Relaxed structures from a DFT study of interstitial Cu in RuSi (P213)

They can include metastable forms and reference structures, such as a clean host or a free molecule. Learned potentials proposed many of the starting structures, and made any amorphous part.

A periodic cell (CuRu36Si36, charge +1), relaxed in r2SCAN:
73
Lattice="0 -4.7051 -9.4102 -9.4102 0 4.7051 -4.7051 9.4102 0" pbc="T T T"
Ru -5.251 2.92 -7.651
Si -2.81 -2.765 -7.478
Si -5.072 -4.343 -6.686
Si -5.111 0.424 -6.686
Si -5.132 5.118 -6.686
Ru -7.572 -0.55 -6.481
Ru -2.918 -0.553 -6.487
Ru -7.585 4.167 -6.527
Ru -6.393 -3.015 -5.374
Si -9.279 -1.969 -5.381
Ru -1.783 -2.91 -5.278
Ru -11.185 1.793 -5.267
Ru -6.451 1.896 -5.319
Si -4.271 -1.966 -5.125
Si -8.989 2.814 -5.121
Si -4.268 2.794 -5.096
Si -11.348 -0.393 -4.291
Si -1.915 -0.423 -4.301
Si -6.371 -0.138 -4.332
Si -11.335 4.272 -4.326
Si -6.612 4.3 -4.303
Ru -8.841 -4.132 -4.203
Ru -4.107 0.557 -4.155
Ru -8.812 5.242 -4.15
Ru -4.154 5.262 -4.153
Ru -8.835 0.641 -4.147
Cu -7.791 -1.611 -3.969
Ru -5.274 -1.855 -2.91
Ru -10.047 -1.807 -2.92
Ru -9.979 2.92 -2.907
Ru -5.262 2.89 -2.895
Ru -5.273 7.593 -2.921
Si -12.165 1.925 -2.777
Si -7.47 1.951 -2.75
Si -2.79 1.96 -2.792
Si -7.477 6.63 -2.771
Si -7.437 -3.033 -2.493
Si -9.819 0.398 -1.945
Si -5.128 0.369 -1.922
Si -9.782 5.11 -1.926
Si -5.107 5.103 -1.943
Ru -2.928 -0.588 -1.804
Ru -12.308 4.117 -1.79
Ru -7.594 4.139 -1.788
Ru -2.892 4.164 -1.794
Ru -7.6 -0.56 -1.717
Ru -1.895 1.734 -0.604
Ru -11.192 1.783 -0.568
Ru -6.497 1.782 -0.554
Ru -6.483 6.482 -0.571
Ru -11.151 6.453 -0.457
Si -9.006 -1.938 -0.404
Si -8.984 2.757 -0.432
Si -4.295 2.76 -0.438
Si -8.97 7.45 -0.403
Si -4.286 7.476 -0.431
Si -11.366 4.269 0.439
Si -6.622 4.288 0.413
Si -6.653 8.966 0.394
Si -6.635 -0.415 0.456
Ru -4.156 0.537 0.538
Ru -4.125 5.272 0.543
Ru -8.852 0.562 0.568
Ru -8.811 5.25 0.576
Ru -9.964 2.898 1.757
Ru -5.243 2.91 1.76
Ru -9.942 7.589 1.807
Si -7.447 1.939 1.912
Si -12.166 6.624 1.942
Si -7.452 6.663 1.905
Si -9.834 0.367 2.761
Si -9.789 5.131 2.771
Ru -12.318 8.82 2.888

A periodic cell (CuRu36Si36, charge -1), relaxed in r2SCAN:
73
Lattice="0 -4.7051 -9.4102 -9.4102 0 4.7051 -4.7051 9.4102 0" pbc="T T T"
Ru -5.246 2.929 -7.67
Si -2.812 -2.773 -7.477
Si -5.071 -4.352 -6.694
Si -5.131 0.414 -6.68
Si -5.135 5.134 -6.707
Ru -7.521 -0.574 -6.492
Ru -2.925 -0.559 -6.488
Ru -7.589 4.168 -6.541
Ru -6.372 -3.026 -5.378
Si -9.295 -1.959 -5.393
Ru -1.787 -2.915 -5.268
Ru -11.185 1.802 -5.259
Ru -6.428 1.941 -5.304
Si -4.261 -1.976 -5.119
Si -8.981 2.82 -5.112
Si -4.251 2.801 -5.084
Si -6.376 -0.119 -4.353
Si -11.346 -0.387 -4.283
Si -1.916 -0.423 -4.307
Si -11.335 4.276 -4.324
Si -6.602 4.287 -4.315
Ru -8.831 -4.123 -4.227
Ru -4.108 0.553 -4.152
Ru -8.858 0.649 -4.15
Ru -8.803 5.232 -4.138
Ru -4.159 5.272 -4.147
Cu -7.79 -1.607 -3.992
Ru -10.052 -1.828 -2.925
Ru -5.28 -1.85 -2.917
Ru -9.985 2.931 -2.902
Ru -5.25 2.893 -2.873
Ru -5.27 7.601 -2.92
Si -12.182 1.947 -2.778
Si -7.46 1.944 -2.756
Si -2.803 1.97 -2.79
Si -7.473 6.629 -2.771
Si -7.458 -3.013 -2.485
Si -9.822 0.39 -1.951
Si -5.136 0.361 -1.922
Si -9.779 5.117 -1.918
Si -5.109 5.105 -1.939
Ru -2.931 -0.596 -1.802
Ru -12.311 4.138 -1.778
Ru -7.598 4.128 -1.78
Ru -2.896 4.182 -1.783
Ru -7.603 -0.55 -1.729
Ru -1.916 1.731 -0.607
Ru -11.206 1.776 -0.586
Ru -6.482 6.477 -0.572
Ru -6.499 1.778 -0.549
Ru -11.155 6.46 -0.454
Si -9.008 -1.931 -0.407
Si -4.29 2.746 -0.447
Si -8.999 2.752 -0.425
Si -8.97 7.442 -0.404
Si -4.282 7.475 -0.438
Si -6.64 -0.424 0.449
Si -11.369 4.28 0.444
Si -6.621 4.276 0.418
Si -6.66 8.966 0.392
Ru -4.165 0.52 0.531
Ru -8.85 0.561 0.577
Ru -8.806 5.25 0.581
Ru -4.128 5.273 0.553
Ru -5.226 2.89 1.748
Ru -9.997 2.903 1.76
Ru -9.943 7.581 1.811
Si -7.437 1.928 1.915
Si -7.435 6.651 1.915
Si -12.163 6.617 1.95
Si -9.826 0.375 2.776
Si -9.76 5.123 2.793
Ru -12.311 8.817 2.883

A periodic cell (CuRu36Si36, atomic moments summing to 1 μB), relaxed in r2SCAN:
73
Lattice="0 -4.7051 -9.4102 -9.4102 0 4.7051 -4.7051 9.4102 0" pbc="T T T"
Ru -5.248 2.923 -7.66
Si -2.811 -2.768 -7.478
Si -5.071 -4.347 -6.687
Si -5.119 0.422 -6.683
Si -5.133 5.124 -6.693
Ru -7.553 -0.564 -6.483
Ru -2.924 -0.556 -6.487
Ru -7.585 4.167 -6.533
Ru -6.385 -3.02 -5.376
Si -9.283 -1.97 -5.389
Ru -1.787 -2.912 -5.274
Ru -11.185 1.797 -5.263
Ru -6.441 1.914 -5.314
Si -4.27 -1.969 -5.123
Si -8.985 2.816 -5.119
Si -4.263 2.797 -5.093
Si -11.347 -0.391 -4.291
Si -1.915 -0.423 -4.304
Si -6.376 -0.129 -4.336
Si -11.335 4.274 -4.324
Si -6.609 4.294 -4.308
Ru -8.836 -4.129 -4.211
Ru -4.107 0.556 -4.154
Ru -4.158 5.268 -4.154
Ru -8.845 0.647 -4.147
Ru -8.81 5.238 -4.144
Cu -7.796 -1.608 -3.976
Ru -5.275 -1.852 -2.913
Ru -10.054 -1.815 -2.924
Ru -9.981 2.925 -2.905
Ru -5.258 2.892 -2.887
Ru -5.271 7.595 -2.922
Si -12.171 1.932 -2.776
Si -7.467 1.948 -2.751
Si -2.795 1.964 -2.792
Si -7.476 6.63 -2.772
Si -7.439 -3.027 -2.491
Si -9.816 0.393 -1.949
Si -5.13 0.367 -1.921
Si -9.78 5.111 -1.921
Si -5.109 5.104 -1.944
Ru -2.929 -0.591 -1.802
Ru -12.308 4.124 -1.782
Ru -7.595 4.136 -1.786
Ru -2.894 4.173 -1.792
Ru -7.596 -0.556 -1.721
Ru -1.905 1.735 -0.607
Ru -11.195 1.777 -0.577
Ru -6.497 1.785 -0.552
Ru -6.482 6.48 -0.573
Ru -11.152 6.455 -0.456
Si -9.009 -1.934 -0.409
Si -8.989 2.754 -0.43
Si -4.292 2.757 -0.44
Si -8.97 7.446 -0.404
Si -4.284 7.476 -0.433
Si -11.369 4.274 0.442
Si -6.621 4.283 0.414
Si -6.655 8.968 0.394
Si -6.637 -0.418 0.454
Ru -4.161 0.53 0.537
Ru -4.126 5.273 0.546
Ru -8.85 0.561 0.573
Ru -8.808 5.25 0.579
Ru -9.979 2.9 1.756
Ru -5.236 2.904 1.757
Ru -9.942 7.586 1.809
Si -7.444 1.936 1.914
Si -12.165 6.621 1.945
Si -7.445 6.657 1.91
Si -9.832 0.369 2.769
Si -9.776 5.128 2.78
Ru -12.316 8.818 2.887

A periodic cell (CuRu80Si80, charge -1), relaxed in r2SCAN:
161
Lattice="4.7051 9.4102 9.4102 9.4102 -4.7051 9.4102 4.7051 9.4102 -9.4102" pbc="T T T"
Ru 6.492 8.829 -6.484
Si 5.107 7.473 -5.119
Si 7.459 8.976 -4.255
Si 7.478 13.717 -4.245
Ru 5.27 5.278 -4.146
Ru 5.258 9.989 -4.138
Ru 4.141 7.642 -2.943
Ru 8.854 7.625 -2.915
Ru 8.867 12.337 -2.887
Si 6.64 6.652 -2.766
Si 6.647 11.353 -2.755
Si 4.274 5.136 -1.964
Si 8.983 5.112 -1.945
Si 9.002 9.835 -1.93
Si 9.004 14.543 -1.931
Ru 6.488 4.158 -1.787
Ru 6.502 8.861 -1.792
Ru 11.195 8.872 -1.778
Ru 3.023 1.693 -0.666
Ru 7.62 6.508 -0.568
Ru 12.202 6.458 -0.609
Ru 7.621 11.211 -0.555
Si 5.143 2.749 -0.421
Si 5.158 7.526 -0.383
Si 9.815 7.474 -0.422
Si 9.827 12.191 -0.411
Si 7.481 4.292 0.406
Si 12.147 4.269 0.405
Si 3.03 4.594 0.375
Si 7.478 9.013 0.419
Si 12.172 9.033 0.423
Si 7.473 13.707 0.419
Ru 0.557 0.57 0.508
Ru 9.939 5.245 0.566
Ru 5.297 5.286 0.572
Ru 5.275 9.982 0.572
Ru 9.971 9.987 0.568
Ru 9.972 14.694 0.567
Cu 1.617 3.101 0.725
Ru 4.138 2.877 1.791
Ru 8.833 2.909 1.792
Ru 4.152 7.64 1.83
Ru 8.848 7.624 1.78
Ru 13.47 7.6 1.79
Ru 8.848 12.337 1.792
Ru 8.842 17.049 1.787
Si 6.632 1.942 1.943
Si 11.3 6.636 1.945
Si 6.648 11.358 1.944
Si 11.348 11.361 1.936
Si 11.355 16.047 1.938
Si 6.646 6.672 1.951
Si 1.949 1.693 2.225
Si 13.678 5.144 2.728
Si 4.32 0.425 2.779
Si 4.273 5.097 2.788
Si 8.983 5.109 2.769
Si 8.992 9.829 2.767
Si 13.704 9.815 2.753
Si 8.997 14.537 2.767
Ru 6.482 4.15 2.92
Ru 11.189 4.142 2.907
Ru 11.187 8.85 2.915
Ru 6.511 8.864 2.926
Ru 11.198 13.562 2.918
Ru 7.628 1.803 4.142
Ru 12.322 1.795 4.131
Ru 7.62 6.496 4.135
Ru 12.311 6.5 4.148
Ru 7.622 11.211 4.143
Ru 12.331 11.197 4.125
Ru 12.322 15.91 4.148
Ru 2.959 1.762 4.252
Si 5.144 2.772 4.312
Si 9.824 2.772 4.294
Si 5.117 7.481 4.289
Si 9.822 7.469 4.281
Si 14.506 7.484 4.295
Si 9.83 12.176 4.274
Si 14.524 12.178 4.287
Si 7.468 -0.393 5.114
Si 7.47 4.297 5.119
Si 12.178 4.305 5.104
Si 7.469 9.002 5.123
Si 12.184 8.999 5.111
Si 7.474 13.712 5.131
Si 12.173 13.705 5.12
Ru 9.985 9.972 5.25
Ru 5.292 0.572 5.287
Ru 9.973 0.575 5.285
Ru 5.268 5.273 5.275
Ru 9.967 5.266 5.256
Ru 5.263 9.983 5.278
Ru 14.675 9.98 5.283
Ru 14.67 14.674 5.265
Ru 8.82 -1.782 6.476
Ru 8.849 2.931 6.495
Ru 4.137 7.625 6.494
Ru 8.852 7.605 6.479
Ru 13.557 7.624 6.495
Ru 8.875 12.33 6.463
Ru 13.534 12.321 6.484
Si 6.597 -2.742 6.606
Si 11.358 1.967 6.625
Si 6.65 6.635 6.64
Si 11.354 6.639 6.636
Si 6.67 11.346 6.625
Si 16.052 11.347 6.642
Si 11.344 11.359 6.634
Si 6.655 1.949 6.653
Si 9.046 9.778 7.421
Si 9.037 0.438 7.497
Si 8.995 5.135 7.463
Si 13.704 5.128 7.465
Si 13.698 9.827 7.471
Ru 11.27 -0.554 7.624
Ru 6.5 4.16 7.626
Ru 11.197 4.182 7.595
Ru 6.497 8.822 7.598
Ru 11.218 8.837 7.613
Ru 15.904 8.851 7.628
Ru 15.879 13.524 7.618
Si 9.527 -1.947 8.732
Ru 7.618 1.817 8.848
Ru 12.374 1.943 8.818
Ru 12.325 11.204 8.843
Ru 7.63 6.504 8.851
Ru 12.337 6.501 8.851
Ru 17.03 11.2 8.85
Si 9.82 2.828 8.993
Si 5.115 7.487 8.992
Si 9.834 7.479 9.003
Si 14.532 7.477 9
Si 14.516 12.169 8.994
Si 7.469 4.307 9.825
Si 12.189 4.304 9.826
Si 7.483 8.983 9.801
Si 12.192 8.998 9.82
Ru 9.962 0.655 9.965
Ru 9.984 5.28 9.975
Ru 10.004 9.952 9.98
Ru 14.68 9.973 9.978
Ru 8.833 2.946 11.199
Ru 8.846 7.629 11.211
Ru 13.556 7.626 11.202
Si 16.052 11.353 11.345
Si 11.352 1.956 11.367
Si 11.353 6.649 11.35
Si 8.999 5.131 12.181
Si 13.707 5.125 12.19
Si 13.702 9.828 12.182
Ru 11.195 4.144 12.328
Ru 11.207 8.85 12.329
Ru 15.901 8.853 12.336
Ru 11.208 -0.549 12.404
Ru 12.321 6.504 13.545
Ru 12.321 1.799 13.569
Si 9.823 7.476 13.699
Si 14.526 7.473 13.694
Si 12.171 4.298 14.53
Si 13.693 5.094 16.893

A periodic cell (CuRu80Si80, charge +1), relaxed in r2SCAN:
161
Lattice="4.7051 9.4102 9.4102 9.4102 -4.7051 9.4102 4.7051 9.4102 -9.4102" pbc="T T T"
Ru 6.495 8.817 -6.492
Si 5.105 7.467 -5.118
Si 7.459 8.966 -4.26
Ru 5.27 5.274 -4.152
Si 7.473 13.712 -4.242
Ru 5.263 9.979 -4.143
Ru 4.141 7.638 -2.938
Ru 8.854 7.617 -2.91
Ru 8.865 12.33 -2.886
Si 6.641 6.647 -2.77
Si 6.645 11.35 -2.752
Si 4.289 5.135 -1.972
Si 8.984 5.113 -1.942
Si 9.003 9.828 -1.93
Si 9.002 14.536 -1.93
Ru 6.487 4.153 -1.785
Ru 6.5 8.858 -1.797
Ru 11.199 8.853 -1.783
Ru 3.014 1.69 -0.664
Ru 12.219 6.449 -0.599
Ru 7.613 6.504 -0.569
Ru 7.621 11.201 -0.556
Si 5.138 2.74 -0.423
Si 5.149 7.512 -0.4
Si 9.809 7.471 -0.416
Si 9.824 12.185 -0.41
Si 7.485 4.287 0.405
Si 12.144 4.26 0.41
Si 3.031 4.571 0.385
Si 7.473 9.004 0.416
Si 12.159 9.025 0.421
Si 7.468 13.702 0.418
Ru 0.547 0.567 0.52
Ru 9.939 5.249 0.562
Ru 5.297 5.278 0.563
Ru 5.27 9.975 0.565
Ru 9.968 9.982 0.563
Ru 9.969 14.687 0.562
Cu 1.615 3.089 0.734
Ru 4.138 2.876 1.801
Ru 8.835 2.907 1.791
Ru 4.142 7.63 1.801
Ru 8.842 7.623 1.786
Ru 13.476 7.621 1.781
Ru 8.845 12.331 1.791
Ru 8.842 17.039 1.792
Si 6.634 1.937 1.944
Si 11.298 6.638 1.945
Si 6.644 6.663 1.95
Si 6.645 11.352 1.939
Si 11.345 11.356 1.94
Si 11.357 16.035 1.936
Si 1.967 1.672 2.214
Si 13.679 5.126 2.739
Si 4.324 0.413 2.78
Si 4.283 5.094 2.788
Si 8.982 5.108 2.769
Si 8.992 9.827 2.765
Si 13.7 9.823 2.763
Si 8.994 14.532 2.764
Ru 6.485 4.143 2.918
Ru 11.19 4.14 2.908
Ru 11.184 8.847 2.918
Ru 6.496 8.853 2.924
Ru 11.195 13.559 2.915
Ru 7.625 1.793 4.145
Ru 12.318 1.792 4.135
Ru 7.614 6.49 4.138
Ru 12.314 6.497 4.135
Ru 7.617 11.199 4.14
Ru 12.326 11.196 4.132
Ru 12.326 15.906 4.146
Ru 2.958 1.756 4.245
Si 5.145 2.768 4.319
Si 9.821 2.771 4.291
Si 5.116 7.469 4.291
Si 9.817 7.467 4.283
Si 14.505 7.476 4.303
Si 9.823 12.174 4.275
Si 14.52 12.177 4.291
Si 7.467 -0.402 5.115
Si 7.468 4.293 5.121
Si 12.173 4.299 5.106
Si 7.465 8.996 5.123
Si 12.179 8.998 5.115
Si 7.469 13.707 5.123
Si 12.172 13.701 5.114
Ru 5.288 0.564 5.285
Ru 9.969 0.567 5.273
Ru 5.264 5.266 5.271
Ru 9.969 5.266 5.256
Ru 5.255 9.977 5.269
Ru 9.977 9.972 5.252
Ru 14.672 9.982 5.28
Ru 14.667 14.672 5.262
Ru 8.842 -1.791 6.464
Ru 8.848 2.923 6.495
Ru 4.135 7.612 6.49
Ru 8.848 7.602 6.483
Ru 13.552 7.617 6.493
Ru 8.863 12.333 6.466
Ru 13.534 12.326 6.488
Si 6.608 -2.755 6.611
Si 11.346 1.967 6.617
Si 6.645 6.629 6.644
Si 11.351 6.637 6.638
Si 6.666 11.342 6.622
Si 16.05 11.341 6.647
Si 11.341 11.354 6.636
Si 6.651 1.944 6.654
Si 9.039 9.776 7.425
Si 9.019 0.437 7.478
Si 8.991 5.13 7.461
Si 13.702 5.127 7.465
Si 13.696 9.82 7.471
Ru 11.238 -0.547 7.624
Ru 6.499 4.15 7.625
Ru 11.196 4.173 7.601
Ru 6.488 8.82 7.601
Ru 11.213 8.836 7.614
Ru 15.903 8.847 7.626
Ru 15.878 13.525 7.615
Si 9.541 -1.964 8.73
Ru 12.36 1.899 8.807
Ru 12.334 6.499 8.849
Ru 12.321 11.197 8.841
Ru 7.623 1.803 8.85
Ru 7.626 6.498 8.851
Ru 17.026 11.197 8.852
Si 9.813 2.821 8.993
Si 5.111 7.48 8.996
Si 9.83 7.475 9.001
Si 14.531 7.473 8.999
Si 14.514 12.165 8.994
Si 7.466 4.301 9.826
Si 12.179 4.308 9.824
Si 7.478 8.975 9.798
Si 12.19 8.992 9.819
Ru 9.976 0.642 9.974
Ru 9.976 5.279 9.973
Ru 9.999 9.952 9.977
Ru 14.674 9.971 9.973
Ru 8.836 2.937 11.2
Ru 8.844 7.623 11.21
Ru 13.554 7.618 11.203
Si 16.048 11.349 11.345
Si 11.345 1.957 11.371
Si 11.352 6.644 11.351
Si 8.997 5.125 12.179
Si 13.7 5.12 12.179
Si 13.7 9.822 12.177
Ru 11.198 4.144 12.329
Ru 11.208 8.841 12.33
Ru 15.902 8.85 12.329
Ru 11.197 -0.566 12.4
Ru 12.322 1.786 13.56
Ru 12.32 6.49 13.554
Si 9.823 7.471 13.702
Si 14.531 7.463 13.68
Si 12.167 4.287 14.532
Si 13.684 5.083 16.88

A periodic cell (CuRu80Si80, atomic moments summing to 1.1 μB), relaxed in r2SCAN:
161
Lattice="4.7051 9.4102 9.4102 9.4102 -4.7051 9.4102 4.7051 9.4102 -9.4102" pbc="T T T"
Ru 6.495 8.821 -6.489
Si 5.107 7.468 -5.119
Si 7.459 8.968 -4.258
Si 7.477 13.715 -4.242
Ru 5.27 5.274 -4.149
Ru 5.262 9.984 -4.144
Ru 4.143 7.641 -2.943
Ru 8.855 7.62 -2.91
Ru 8.866 12.333 -2.885
Si 6.641 6.649 -2.769
Si 6.647 11.351 -2.755
Si 4.282 5.135 -1.97
Si 8.983 5.111 -1.942
Si 9.004 9.83 -1.93
Si 9.003 14.54 -1.93
Ru 6.488 4.155 -1.786
Ru 6.502 8.859 -1.796
Ru 11.198 8.86 -1.778
Ru 3.016 1.691 -0.662
Ru 12.211 6.448 -0.606
Ru 7.615 6.505 -0.569
Ru 7.622 11.204 -0.556
Si 5.138 2.742 -0.422
Si 5.155 7.518 -0.392
Si 9.813 7.47 -0.417
Si 9.826 12.186 -0.409
Si 7.484 4.289 0.405
Si 12.145 4.263 0.408
Si 3.026 4.585 0.386
Si 7.476 9.007 0.417
Si 12.169 9.027 0.423
Si 7.469 13.703 0.418
Ru 0.554 0.568 0.516
Ru 9.938 5.247 0.564
Ru 5.298 5.283 0.566
Ru 5.272 9.978 0.567
Ru 9.969 9.983 0.566
Ru 9.971 14.69 0.564
Cu 1.611 3.099 0.735
Ru 4.139 2.877 1.795
Ru 8.834 2.907 1.792
Ru 4.146 7.633 1.814
Ru 8.844 7.623 1.785
Ru 13.467 7.602 1.787
Ru 8.845 12.333 1.792
Ru 8.842 17.043 1.793
Si 6.632 1.939 1.945
Si 11.297 6.634 1.948
Si 6.647 11.353 1.942
Si 11.348 11.356 1.939
Si 11.357 16.039 1.938
Si 6.645 6.666 1.95
Si 1.962 1.681 2.218
Si 13.679 5.136 2.735
Si 4.325 0.418 2.779
Si 4.277 5.095 2.789
Si 8.982 5.107 2.77
Si 8.992 9.827 2.766
Si 13.706 9.813 2.755
Si 8.996 14.533 2.766
Ru 6.483 4.144 2.919
Ru 11.189 4.139 2.909
Ru 11.184 8.845 2.918
Ru 6.502 8.856 2.925
Ru 11.197 13.559 2.916
Ru 7.625 1.795 4.147
Ru 12.319 1.792 4.135
Ru 7.614 6.491 4.138
Ru 12.309 6.496 4.146
Ru 7.619 11.202 4.143
Ru 12.33 11.192 4.128
Ru 12.327 15.907 4.147
Ru 2.959 1.753 4.248
Si 5.143 2.768 4.318
Si 9.822 2.77 4.294
Si 5.116 7.474 4.292
Si 9.819 7.465 4.283
Si 14.504 7.479 4.295
Si 9.827 12.173 4.276
Si 14.522 12.176 4.289
Si 7.468 -0.4 5.117
Si 7.468 4.294 5.121
Si 12.173 4.301 5.107
Si 7.466 8.998 5.124
Si 12.181 8.996 5.113
Si 7.47 13.707 5.128
Si 12.172 13.701 5.116
Ru 5.292 0.566 5.285
Ru 9.972 0.57 5.279
Ru 5.265 5.27 5.271
Ru 9.965 5.265 5.256
Ru 5.257 9.978 5.272
Ru 9.98 9.971 5.251
Ru 14.674 9.982 5.28
Ru 14.668 14.673 5.263
Ru 8.836 -1.788 6.467
Ru 8.848 2.924 6.496
Ru 4.138 7.617 6.495
Ru 8.85 7.603 6.482
Ru 13.555 7.619 6.494
Ru 8.869 12.33 6.466
Ru 13.535 12.324 6.487
Si 6.605 -2.749 6.609
Si 11.352 1.966 6.623
Si 6.648 6.631 6.644
Si 11.353 6.636 6.637
Si 6.669 11.343 6.625
Si 16.052 11.342 6.646
Si 11.342 11.356 6.636
Si 6.651 1.946 6.656
Si 9.04 9.778 7.425
Si 9.026 0.437 7.49
Si 8.992 5.131 7.462
Si 13.703 5.128 7.463
Si 13.697 9.822 7.47
Ru 11.247 -0.554 7.624
Ru 6.499 4.155 7.625
Ru 11.196 4.176 7.6
Ru 6.492 8.82 7.599
Ru 11.215 8.836 7.614
Ru 15.904 8.849 7.627
Ru 15.877 13.522 7.616
Si 9.533 -1.96 8.733
Ru 12.373 1.916 8.811
Ru 12.321 11.198 8.842
Ru 7.617 1.811 8.852
Ru 7.629 6.5 8.852
Ru 12.336 6.498 8.85
Ru 17.027 11.197 8.853
Si 9.815 2.823 8.992
Si 5.112 7.484 8.997
Si 9.833 7.476 9.003
Si 14.532 7.473 8.999
Si 14.514 12.166 8.996
Si 7.467 4.303 9.825
Si 12.183 4.305 9.823
Si 7.48 8.978 9.799
Si 12.192 8.992 9.819
Ru 9.968 0.653 9.964
Ru 9.979 5.279 9.973
Ru 10.001 9.951 9.976
Ru 14.676 9.971 9.975
Ru 8.836 2.94 11.199
Ru 8.846 7.625 11.212
Ru 13.556 7.62 11.203
Si 16.049 11.35 11.346
Si 11.348 1.954 11.371
Si 11.353 6.645 11.351
Si 8.999 5.127 12.178
Si 13.704 5.122 12.183
Si 13.701 9.823 12.179
Ru 11.197 4.145 12.329
Ru 11.209 8.843 12.331
Ru 15.902 8.85 12.332
Ru 11.211 -0.558 12.406
Ru 12.323 1.796 13.567
Ru 12.32 6.492 13.551
Si 9.824 7.472 13.702
Si 14.529 7.465 13.686
Si 12.169 4.288 14.532
Si 13.688 5.086 16.887

A periodic cell (CuRu36Si36, charge +1), relaxed in HSE06:
73
Lattice="0 -4.7051 -9.4102 -9.4102 0 4.7051 -4.7051 9.4102 0" pbc="T T T"
Ru -5.261 2.932 -7.66
Si -2.804 -2.758 -7.475
Si -5.071 -4.341 -6.686
Si -5.106 0.417 -6.695
Si -5.138 5.118 -6.689
Ru -7.58 -0.558 -6.485
Ru -2.932 -0.563 -6.479
Ru -7.601 4.146 -6.511
Ru -6.386 -3.02 -5.377
Si -9.267 -1.975 -5.385
Ru -1.776 -2.922 -5.293
Ru -11.172 1.781 -5.276
Ru -6.437 1.872 -5.326
Si -4.274 -1.974 -5.125
Si -8.994 2.808 -5.113
Si -4.269 2.789 -5.096
Si -11.359 -0.386 -4.297
Si -1.925 -0.419 -4.308
Si -6.37 -0.148 -4.341
Si -11.337 4.277 -4.335
Si -6.617 4.304 -4.312
Ru -8.844 -4.131 -4.182
Ru -8.818 0.65 -4.128
Ru -4.11 0.565 -4.139
Ru -8.799 5.252 -4.138
Ru -4.135 5.271 -4.134
Cu -7.786 -1.618 -3.974
Ru -10.054 -1.78 -2.941
Ru -5.275 -1.836 -2.91
Ru -9.989 2.937 -2.917
Ru -5.27 2.916 -2.916
Ru -5.282 7.609 -2.93
Si -12.163 1.935 -2.774
Si -2.788 1.959 -2.788
Si -7.469 6.634 -2.769
Si -7.466 1.959 -2.744
Si -7.43 -3.031 -2.497
Si -9.814 0.402 -1.946
Si -5.122 0.364 -1.916
Si -9.772 5.107 -1.932
Si -5.108 5.107 -1.942
Ru -2.934 -0.599 -1.794
Ru -12.326 4.117 -1.783
Ru -7.607 4.128 -1.775
Ru -2.913 4.14 -1.785
Ru -7.626 -0.587 -1.706
Ru -1.869 1.731 -0.618
Ru -11.187 1.778 -0.576
Ru -6.487 1.767 -0.572
Ru -6.477 6.478 -0.578
Ru -11.142 6.439 -0.48
Si -9.018 -1.942 -0.395
Si -8.989 2.753 -0.424
Si -4.301 2.751 -0.434
Si -8.971 7.449 -0.399
Si -4.289 7.471 -0.427
Si -11.366 4.27 0.433
Si -6.627 4.29 0.407
Si -6.657 8.97 0.391
Si -6.643 -0.413 0.451
Ru -4.14 0.547 0.552
Ru -8.841 0.576 0.584
Ru -8.804 5.261 0.584
Ru -4.119 5.283 0.554
Ru -5.25 2.919 1.745
Ru -9.976 2.914 1.76
Ru -9.955 7.603 1.791
Si -7.434 1.936 1.918
Si -12.16 6.626 1.949
Si -7.45 6.664 1.91
Si -9.826 0.361 2.759
Si -9.777 5.136 2.77
Ru -12.326 8.806 2.899

A periodic cell (CuRu36Si36, net moment 1 μB), relaxed in HSE06:
73
Lattice="0 -4.7051 -9.4102 -9.4102 0 4.7051 -4.7051 9.4102 0" pbc="T T T"
Ru -5.257 2.938 -7.675
Si -2.81 -2.766 -7.472
Si -5.072 -4.343 -6.686
Si -5.114 0.415 -6.692
Si -5.14 5.124 -6.696
Ru -7.567 -0.572 -6.487
Ru -2.935 -0.569 -6.477
Ru -7.603 4.148 -6.517
Ru -6.383 -3.023 -5.376
Si -9.277 -1.974 -5.386
Ru -1.778 -2.926 -5.28
Ru -11.178 1.788 -5.275
Ru -6.412 1.899 -5.324
Si -4.274 -1.977 -5.121
Si -8.988 2.809 -5.11
Si -4.259 2.792 -5.09
Si -11.35 -0.385 -4.292
Si -1.925 -0.421 -4.31
Si -6.381 -0.129 -4.345
Si -11.337 4.278 -4.335
Si -6.614 4.296 -4.313
Ru -8.837 -4.13 -4.193
Ru -4.109 0.564 -4.137
Ru -8.838 0.663 -4.13
Ru -8.798 5.247 -4.132
Ru -4.137 5.274 -4.132
Cu -7.796 -1.606 -3.975
Ru -10.073 -1.815 -2.941
Ru -5.278 -1.834 -2.915
Ru -9.993 2.943 -2.918
Ru -5.267 2.916 -2.902
Ru -5.281 7.61 -2.931
Si -12.168 1.939 -2.774
Si -2.793 1.964 -2.793
Si -7.469 6.631 -2.769
Si -7.464 1.954 -2.748
Si -7.439 -3.022 -2.497
Si -9.811 0.383 -1.955
Si -5.126 0.363 -1.915
Si -9.772 5.109 -1.929
Si -5.107 5.107 -1.941
Ru -2.937 -0.606 -1.794
Ru -12.328 4.122 -1.777
Ru -7.61 4.126 -1.771
Ru -2.909 4.149 -1.781
Ru -7.608 -0.576 -1.7
Ru -1.88 1.729 -0.629
Ru -11.186 1.77 -0.587
Ru -6.486 1.776 -0.567
Ru -6.474 6.474 -0.581
Ru -11.144 6.437 -0.481
Si -9.018 -1.94 -0.407
Si -4.295 2.749 -0.436
Si -8.993 2.751 -0.424
Si -8.971 7.443 -0.4
Si -4.285 7.469 -0.431
Si -11.368 4.275 0.436
Si -6.625 4.285 0.411
Si -6.659 8.972 0.387
Si -6.641 -0.411 0.45
Ru -4.144 0.539 0.549
Ru -8.839 0.577 0.586
Ru -8.798 5.262 0.589
Ru -4.118 5.282 0.557
Ru -5.241 2.914 1.745
Ru -9.99 2.914 1.758
Ru -9.955 7.602 1.792
Si -7.431 1.936 1.919
Si -12.159 6.625 1.95
Si -7.438 6.661 1.915
Si -9.825 0.362 2.762
Si -9.767 5.134 2.782
Ru -12.326 8.807 2.895
